Relaxed structures: YO2

Films of YO2 with (010) faces were cut to different thicknesses. Each has the bulk's composition, and bare surfaces. The in-plane lattice was held at the bulk's, and all atoms relaxed.

YO2 (C2/m), relaxed in HSE06:
{"group": "C2/m", "cell": {"a": 6.765, "b": 3.703, "c": 6.173, "beta": 96.21}, "sites": [["O", "4i", 0.0904, 0.5, 0.4472], ["O", "4i", 0.1472, 0, 0.8553], ["Y", "4i", 0.1837, 0, 0.2287]]}

The (010) surface of YO2 (C2/m), 3.7 Å film, relaxed in HSE06:
12
Lattice="6.1732 0.0133 0 -0.7452 6.7256 0 0 0 14.8595" pbc="T T F"
O 2.763 0.658 6.435
O 2.665 6.081 6.435
O 0.566 2.422 6.546
O 4.862 4.317 6.546
Y 4.522 2.184 6.768
Y 0.906 4.555 6.768
Y 1.278 1.192 8.092
Y 4.15 5.547 8.092
O 5.235 0.954 8.313
O 0.193 5.784 8.313
O 3.037 2.718 8.424
O 2.391 4.021 8.424

The (010) surface of YO2 (C2/m), 3.7 Å film, relaxed in PBEsol:
12
Lattice="6.1221 -0.0001 0 -0.7534 6.6575 0 0 0 14.8595" pbc="T T F"
O 2.676 0.632 6.419
O 2.693 6.026 6.419
O 0.571 2.394 6.532
O 4.797 4.263 6.532
Y 4.475 2.123 6.743
Y 0.893 4.535 6.743
Y 1.27 1.206 8.117
Y 4.099 5.451 8.117
O 5.174 0.935 8.327
O 0.195 5.723 8.327
O 3.069 2.697 8.441
O 2.3 3.96 8.441

The (010) surface of YO2 (C2/m), 3.7 Å film, relaxed in r2SCAN:
12
Lattice="6.1873 -0.0135 0 -0.776 6.6557 0 0 0 14.8595" pbc="T T F"
O 2.685 0.614 6.418
O 2.726 6.028 6.418
O 0.569 2.394 6.525
O 4.843 4.248 6.525
Y 4.523 2.094 6.732
Y 0.889 4.548 6.732
Y 1.277 1.22 8.128
Y 4.135 5.422 8.128
O 5.231 0.921 8.334
O 0.181 5.722 8.334
O 3.114 2.7 8.441
O 2.297 3.942 8.441

The (010) surface of YO2 (C2/m), 5.6 Å film, relaxed in HSE06:
18
Lattice="6.1732 0.0133 0 -0.7452 6.7256 0 0 0 16.719" pbc="T T F"
O 2.793 0.676 6.519
O 2.635 6.063 6.519
Y 4.598 2.172 6.628
O 0.601 2.441 6.582
O 4.827 4.297 6.582
Y 0.83 4.567 6.628
O 5.194 1.017 8.36
Y 1.349 1.233 8.36
O 3.112 2.771 8.36
O 2.316 3.968 8.36
Y 4.079 5.506 8.36
O 0.234 5.722 8.36
Y 4.598 2.172 10.091
O 0.601 2.441 10.137
O 4.827 4.297 10.137
Y 0.83 4.567 10.091
O 2.793 0.676 10.2
O 2.635 6.063 10.2

The (010) surface of YO2 (C2/m), 5.6 Å film, relaxed in PBEsol:
18
Lattice="6.1221 -0.0001 0 -0.7534 6.6575 0 0 0 16.719" pbc="T T F"
O 2.7 0.648 6.498
O 2.669 6.01 6.498
Y 4.538 2.121 6.613
O 0.6 2.414 6.569
O 4.769 4.243 6.569
Y 0.83 4.536 6.613
O 5.132 1.001 8.36
Y 1.321 1.23 8.36
O 3.099 2.724 8.36
O 2.27 3.933 8.36
Y 4.048 5.428 8.36
O 0.236 5.657 8.36
Y 4.538 2.121 10.106
Y 0.83 4.536 10.106
O 2.7 0.648 10.221
O 0.6 2.414 10.15
O 4.769 4.243 10.15
O 2.669 6.01 10.221

The (010) surface of YO2 (C2/m), 5.6 Å film, relaxed in r2SCAN:
18
Lattice="6.1873 -0.0135 0 -0.776 6.6557 0 0 0 16.719" pbc="T T F"
O 2.705 0.631 6.482
O 2.706 6.012 6.482
Y 4.581 2.095 6.596
O 0.592 2.413 6.552
O 4.819 4.229 6.552
Y 0.831 4.547 6.596
O 5.183 0.988 8.36
Y 1.328 1.243 8.36
O 3.135 2.724 8.36
O 2.276 3.918 8.36
Y 4.084 5.4 8.36
O 0.229 5.654 8.36
Y 4.581 2.095 10.123
Y 0.831 4.547 10.123
O 2.705 0.631 10.237
O 0.592 2.413 10.167
O 4.819 4.229 10.167
O 2.706 6.012 10.237

The (010) surface of YO2 (C2/m), 7.4 Å film, relaxed in HSE06:
24
Lattice="6.1732 0.0133 0 -0.7452 6.7256 0 0 0 18.5786" pbc="T T F"
O 2.771 0.666 6.49
O 2.657 6.073 6.49
O 0.581 2.433 6.576
O 4.847 4.306 6.576
Y 4.568 2.172 6.685
Y 0.86 4.567 6.685
Y 1.301 1.227 8.263
Y 4.127 5.511 8.263
O 5.17 1.008 8.387
O 3.101 2.762 8.395
O 2.327 3.977 8.395
O 0.257 5.73 8.387
O 2.699 0.615 10.183
O 0.63 2.368 10.191
O 4.798 4.371 10.191
O 2.729 6.124 10.183
Y 4.499 2.149 10.315
Y 0.928 4.59 10.315
Y 1.233 1.204 11.894
Y 4.195 5.534 11.894
O 5.219 0.943 12.003
O 0.209 5.795 12.003
O 3.029 2.71 12.089
O 2.399 4.029 12.089

The (010) surface of YO2 (C2/m), 7.4 Å film, relaxed in PBEsol:
24
Lattice="6.1221 -0.0001 0 -0.7534 6.6575 0 0 0 18.5786" pbc="T T F"
O 2.68 0.636 6.463
O 2.689 6.021 6.463
O 0.582 2.407 6.557
O 4.787 4.25 6.557
Y 4.512 2.118 6.661
Y 0.857 4.54 6.661
Y 1.283 1.225 8.265
Y 4.086 5.432 8.265
O 5.114 0.992 8.384
O 3.095 2.722 8.393
O 2.274 3.936 8.393
O 0.255 5.665 8.384
O 2.65 0.607 10.185
O 0.631 2.337 10.194
O 4.737 4.321 10.194
O 2.719 6.05 10.185
Y 4.463 2.104 10.314
Y 0.906 4.554 10.314
Y 1.234 1.211 11.917
Y 4.135 5.446 11.917
O 5.163 0.921 12.022
O 0.206 5.736 12.022
O 3.066 2.692 12.116
O 2.303 3.965 12.116

The (010) surface of YO2 (C2/m), 7.4 Å film, relaxed in r2SCAN:
24
Lattice="6.1873 -0.0135 0 -0.776 6.6557 0 0 0 18.5786" pbc="T T F"
O 2.688 0.619 6.442
O 2.724 6.023 6.442
O 0.577 2.406 6.533
O 4.835 4.236 6.533
Y 4.556 2.091 6.637
Y 0.855 4.552 6.637
Y 1.292 1.237 8.258
Y 4.119 5.405 8.258
O 5.169 0.98 8.376
O 3.131 2.72 8.382
O 2.28 3.922 8.382
O 0.243 5.663 8.376
O 2.668 0.594 10.196
O 0.631 2.335 10.203
O 4.781 4.307 10.203
O 2.743 6.048 10.196
Y 4.507 2.077 10.321
Y 0.904 4.565 10.321
Y 1.243 1.224 11.942
Y 4.168 5.419 11.942
O 5.223 0.908 12.045
O 0.189 5.734 12.045
O 3.112 2.696 12.137
O 2.3 3.947 12.137

The (010) surface of YO2 (C2/m), 9.3 Å film, relaxed in HSE06:
30
Lattice="6.1732 0.0133 0 -0.7452 6.7256 0 0 0 20.4381" pbc="T T F"
O 2.776 0.669 6.509
O 2.651 6.07 6.509
O 0.589 2.437 6.585
O 4.839 4.301 6.585
Y 4.578 2.169 6.663
Y 0.849 4.569 6.663
Y 1.317 1.235 8.308
Y 4.111 5.504 8.308
O 5.183 1.01 8.374
O 3.109 2.767 8.378
O 2.319 3.971 8.378
O 0.245 5.729 8.374
O 2.703 0.622 10.219
Y 4.554 2.146 10.219
O 0.647 2.377 10.219
O 4.781 4.362 10.219
Y 0.874 4.593 10.219
O 2.725 6.116 10.219
O 5.183 1.01 12.064
Y 1.317 1.235 12.13
O 3.109 2.767 12.06
O 2.319 3.971 12.06
Y 4.111 5.504 12.13
O 0.245 5.729 12.064
Y 4.578 2.169 13.775
Y 0.849 4.569 13.775
O 2.776 0.669 13.929
O 0.589 2.437 13.853
O 4.839 4.301 13.853
O 2.651 6.07 13.929

The (010) surface of YO2 (C2/m), 9.3 Å film, relaxed in PBEsol:
30
Lattice="6.1221 -0.0001 0 -0.7534 6.6575 0 0 0 20.4381" pbc="T T F"
O 2.685 0.64 6.478
O 2.684 6.018 6.478
Y 4.522 2.116 6.638
O 0.59 2.411 6.563
O 4.779 4.246 6.563
Y 0.847 4.541 6.638
Y 1.296 1.231 8.303
Y 4.072 5.426 8.303
O 5.125 0.992 8.367
O 3.1 2.726 8.371
O 2.269 3.931 8.371
O 0.244 5.665 8.367
O 2.647 0.61 10.219
Y 4.504 2.105 10.219
O 0.644 2.347 10.219
O 4.725 4.311 10.219
Y 0.864 4.553 10.219
O 2.721 6.048 10.219
O 5.125 0.992 12.071
Y 1.296 1.231 12.135
O 3.1 2.726 12.067
O 2.269 3.931 12.067
Y 4.072 5.426 12.135
O 0.244 5.665 12.071
Y 4.522 2.116 13.8
Y 0.847 4.541 13.8
O 0.59 2.411 13.875
O 4.779 4.246 13.875
O 2.685 0.64 13.96
O 2.684 6.018 13.96

The (010) surface of YO2 (C2/m), 9.3 Å film, relaxed in r2SCAN:
30
Lattice="6.1873 -0.0135 0 -0.776 6.6557 0 0 0 20.4381" pbc="T T F"
O 2.692 0.622 6.447
O 2.719 6.02 6.447
O 0.584 2.41 6.531
O 4.827 4.232 6.531
Y 4.566 2.089 6.605
Y 0.846 4.553 6.605
Y 1.305 1.243 8.288
Y 4.107 5.399 8.288
O 5.179 0.98 8.351
O 3.136 2.725 8.354
O 2.275 3.917 8.354
O 0.233 5.662 8.351
O 2.666 0.597 10.219
Y 4.546 2.08 10.219
O 0.639 2.344 10.219
O 4.773 4.298 10.219
Y 0.865 4.563 10.219
O 2.746 6.045 10.219
O 5.179 0.98 12.087
O 3.136 2.725 12.084
O 2.275 3.917 12.084
O 0.233 5.662 12.087
Y 1.305 1.243 12.15
Y 4.107 5.399 12.15
Y 4.566 2.089 13.833
Y 0.846 4.553 13.833
O 0.584 2.41 13.907
O 4.827 4.232 13.907
O 2.692 0.622 13.991
O 2.719 6.02 13.991
